Relaxed structures: LiVF4

One point defect at a time was put into LiVF4: V vacancy; F interstitial. The perfect cell has 24 atoms. Its lattice was held, and the atoms relaxed.

A neutral V vacancy in LiVF4 (Cmmm), 24-atom cell, spin-polarized, relaxed in PBEsol (Quantum ESPRESSO):
{"group": "Immm", "cell": {"a": 6.384, "b": 6.646, "c": 12.235}, "sites": [["F", "4e", 0.2139, 0, 0], ["F", "4f", 0.2058, 0, 0.5], ["F", "8l", 0, 0.2907, 0.1549], ["F", "8l", 0, 0.3261, 0.3726], ["F", "8m", 0.215, 0, 0.2514], ["Li", "4i", 0, 0, 0.1279], ["Li", "4i", 0, 0, 0.4017], ["V", "2b", 0, 0.5, 0.5], ["V", "4j", 0, 0.5, 0.2389]]}

A neutral F interstitial in LiVF4 (Cmmm), 24-atom cell, spin-polarized, relaxed in PBEsol (Quantum ESPRESSO):
{"group": "C2", "cell": {"a": 9.215, "b": 12.235, "c": 6.384, "beta": 133.85}, "sites": [["F", "2b", 0, 0.4066, 0.5], ["F", "4c", 0.0464, 0.2479, 0.2936], ["F", "4c", 0.0604, 0.5155, 0.2705], ["F", "4c", 0.0755, 0.9996, 0.3154], ["F", "4c", 0.085, 0.7524, 0.3351], ["F", "4c", 0.1775, 0.8657, 0.115], ["F", "4c", 0.2277, 0.1296, 0.775], ["F", "4c", 0.2429, 0.3755, 0.2331], ["F", "4c", 0.2433, 0.6229, 0.7778], ["Li", "4c", 0.2301, 0.7526, 0.959], ["Li", "4c", 0.2403, 0.9941, 0.9803], ["V", "4c", 0.2167, 0.3796, 0.5051], ["V", "4c", 0.2408, 0.1285, 0.4981]]}
